Crystal record: Ti2IrNiSi4 (Pm)

Ti2IrNiSi4 was derived from Ti2IrPdSi4 (Pm; itself made from TiSi by substitution) by replacing Pd by Ni.

How was it computed?
Structure relaxed by PBEsol in a DFT program. Relaxed separately: the machine-learned potential PET-OMat-S.

Computing times, on virtual CPUs of a shared Intel Xeon (Granite Rapids) server
Method | k-points | One run
PBEsol | 9×11×6 | 4.7 min on 1 CPU
r2SCAN+rVV10 | 9×11×6 | 4.3 min on 1 CPU
PET-OMat-S | n/a | under 1 s on 1 CPU
One run is the wall time to compute the 8-atom cell from scratch, at fixed geometry with those k-points, plus any analysis of its bands, orbitals and charges, which differs between methods.

The density of states is a broadened average over interpolated bands, and can be 20% or more from the value at the Fermi level itself. The properties listed below are for a state with no moment on Ni.

Where are the atoms?
The crystal is monoclinic, Pm (No. 6), with a = 4.639 Å, b = 3.755 Å, c = 6.216 Å, β = 91.9°. Its sites are Si 1b (0.824, 1/2, 0.450), 1a (0.128, 0, 0.538), 1a (0.366, 0, 0.045), 1b (0.680, 1/2, 0.969); Ti 1b (0.337, 1/2, 0.319), 1b (0.150, 1/2, 0.818); Ni 1a (0.894, 0, 0.177); Ir 1a (0.621, 0, 0.685).

What does the calculation predict?
Formation energy (eV/atom): PBEsol gives −0.539, PET-OMat-S gives −0.460
Volume per atom (Å³): PBEsol gives 13.53, PET-OMat-S gives 13.99
Bulk modulus (GPa): PET-OMat-S gives 156
Density of states at E_F (states/eV per atom): PBEsol gives 0.47

It has no band gap in PBEsol.

What is known of its stability?
At 0 K, PET-OMat-S finds no imaginary vibration in a supercell of 64 atoms.